Relaxed structures: HfAl

Hydrostatic pressure was applied to HfAl. The atoms and the lattice relaxed at each pressure.

HfAl (Cmcm), relaxed in MS2 (GPAW):
{"group": "Cmcm", "cell": {"a": 3.213, "b": 10.806, "c": 4.275}, "sites": [["Al", "4c", 0, 0.4296, 0.25], ["Hf", "4c", 0, 0.1642, 0.25]]}

HfAl (Cmcm), relaxed in PBE (SIESTA):
{"group": "Cmcm", "cell": {"a": 3.259, "b": 10.883, "c": 4.298}, "sites": [["Al", "4c", 0, 0.4293, 0.25], ["Hf", "4c", 0, 0.1635, 0.25]]}

HfAl (Cmcm), at 5 GPa, relaxed in r2SCAN (VASP):
{"group": "Cmcm", "cell": {"a": 3.193, "b": 10.695, "c": 4.222}, "sites": [["Al", "4c", 0, 0.4302, 0.25], ["Hf", "4c", 0, 0.1629, 0.25]]}

HfAl (Cmcm), at 5 GPa, relaxed in PBE (SIESTA):
{"group": "Cmcm", "cell": {"a": 3.212, "b": 10.745, "c": 4.249}, "sites": [["Al", "4c", 0, 0.4295, 0.25], ["Hf", "4c", 0, 0.1633, 0.25]]}

HfAl (Cmcm), at 10 GPa, relaxed in r2SCAN (VASP):
{"group": "Cmcm", "cell": {"a": 3.153, "b": 10.583, "c": 4.183}, "sites": [["Al", "4c", 0, 0.4304, 0.25], ["Hf", "4c", 0, 0.1628, 0.25]]}

HfAl (Cmcm), at 10 GPa, relaxed in PBE (SIESTA):
{"group": "Cmcm", "cell": {"a": 3.171, "b": 10.625, "c": 4.207}, "sites": [["Al", "4c", 0, 0.4298, 0.25], ["Hf", "4c", 0, 0.1631, 0.25]]}

HfAl (Cmcm), at 15 GPa, relaxed in r2SCAN (VASP):
{"group": "Cmcm", "cell": {"a": 3.12, "b": 10.486, "c": 4.146}, "sites": [["Al", "4c", 0, 0.4305, 0.25], ["Hf", "4c", 0, 0.1628, 0.25]]}

HfAl (Cmcm), at 15 GPa, relaxed in PBE (SIESTA):
{"group": "Cmcm", "cell": {"a": 3.134, "b": 10.522, "c": 4.169}, "sites": [["Al", "4c", 0, 0.43, 0.25], ["Hf", "4c", 0, 0.1631, 0.25]]}

HfAl (Cmcm), at 20 GPa, relaxed in r2SCAN (VASP):
{"group": "Cmcm", "cell": {"a": 3.089, "b": 10.397, "c": 4.112}, "sites": [["Al", "4c", 0, 0.4306, 0.25], ["Hf", "4c", 0, 0.1628, 0.25]]}

HfAl (Cmcm), at 20 GPa, relaxed in PBEsol (Quantum ESPRESSO):
{"group": "Cmcm", "cell": {"a": 3.067, "b": 10.369, "c": 4.101}, "sites": [["Al", "4c", 0, 0.4307, 0.25], ["Hf", "4c", 0, 0.1638, 0.25]]}

HfAl (Cmcm), at 20 GPa, relaxed in MS2 (GPAW):
{"group": "Cmcm", "cell": {"a": 3.068, "b": 10.377, "c": 4.114}, "sites": [["Al", "4c", 0, 0.4304, 0.25], ["Hf", "4c", 0, 0.1638, 0.25]]}

HfAl (Cmcm), at 20 GPa, relaxed in PBE (SIESTA):
{"group": "Cmcm", "cell": {"a": 3.101, "b": 10.431, "c": 4.135}, "sites": [["Al", "4c", 0, 0.4301, 0.25], ["Hf", "4c", 0, 0.1631, 0.25]]}
